Relaxed structures: Zn5S3Se2

In Zn5S3Se2, every Zn atom was replaced by Mg, Cd or Hg. Each began in the structure of Zn5S3Se2, and the atoms and the lattice relaxed within its symmetry.

Zn5S3Se2 (Cm), relaxed in PBEsol:
{"group": "Cm", "cell": {"a": 12.823, "b": 3.865, "c": 9.467, "beta": 119.55}, "sites": [["S", "2a", 0.0003, 0, 0.2505], ["S", "2a", 0.1009, 0.5, 0.647], ["S", "2a", 0.4, 0, 0.8538], ["Se", "2a", 0.197, 0, 0.0432], ["Se", "2a", 0.3015, 0.5, 0.4551], ["Zn", "2a", 0.0938, 0.5, 0.3967], ["Zn", "2a", 0.1996, 0, 0.7878], ["Zn", "2a", 0.3047, 0.5, 0.2011], ["Zn", "2a", 0.4089, 0, 0.6145], ["Zn", "2a", 0.4934, 0.5, 0.0004]]}

Cd5S3Se2 (Cm), relaxed in PBEsol:
{"group": "Cm", "cell": {"a": 13.904, "b": 4.19, "c": 10.264, "beta": 119.56}, "sites": [["Cd", "2a", 0.0945, 0.5, 0.3965], ["Cd", "2a", 0.1997, 0, 0.7884], ["Cd", "2a", 0.3036, 0.5, 0.2011], ["Cd", "2a", 0.4085, 0, 0.6138], ["Cd", "2a", 0.4942, 0.5, 0.0007], ["S", "2a", 0.0002, 0, 0.2507], ["S", "2a", 0.101, 0.5, 0.6471], ["S", "2a", 0.4002, 0, 0.854], ["Se", "2a", 0.1968, 0, 0.0429], ["Se", "2a", 0.3013, 0.5, 0.4549]]}
